Relaxed structures: MnGa4

In MnGa4, every Ga atom was replaced by Al or In. Each began in the structure of MnGa4, and the atoms and the lattice relaxed within its symmetry.

MnGa4 (Im-3m), spin-polarized, relaxed in PBE (Quantum ESPRESSO):
{"group": "Im-3m", "cell": {"a": 5.602}, "sites": [["Ga", "8c", 0.25, 0.25, 0.25], ["Mn", "2a", 0, 0, 0]]}

MnAl4 (Im-3m), spin-polarized, relaxed in PBE (Quantum ESPRESSO):
{"group": "Im-3m", "cell": {"a": 5.622}, "sites": [["Al", "8c", 0.25, 0.25, 0.25], ["Mn", "2a", 0, 0, 0]]}

MnAl4 (Im-3m), spin-polarized, relaxed in LDA (VASP):
{"group": "Im-3m", "cell": {"a": 5.53}, "sites": [["Al", "8c", 0.25, 0.25, 0.25], ["Mn", "2a", 0, 0, 0]]}

MnIn4 (Im-3m), spin-polarized, relaxed in PBE (Quantum ESPRESSO):
{"group": "Im-3m", "cell": {"a": 6.229}, "sites": [["In", "8c", 0.25, 0.25, 0.25], ["Mn", "2a", 0, 0, 0]]}

MnIn4 (Im-3m), spin-polarized, relaxed in LDA (VASP):
{"group": "Im-3m", "cell": {"a": 6.028}, "sites": [["In", "8c", 0.25, 0.25, 0.25], ["Mn", "2a", 0, 0, 0]]}

MnAl4 (Im-3m), held on the lattice of MnGa4, spin-polarized, relaxed in PBE (Quantum ESPRESSO):
{"group": "Im-3m", "cell": {"a": 5.604}, "sites": [["Al", "8c", 0.25, 0.25, 0.25], ["Mn", "2a", 0, 0, 0]]}

MnAl4 (Im-3m), held on the lattice of MnGa4, spin-polarized, relaxed in LDA (VASP):
{"group": "Im-3m", "cell": {"a": 5.456}, "sites": [["Al", "8c", 0.25, 0.25, 0.25], ["Mn", "2a", 0, 0, 0]]}
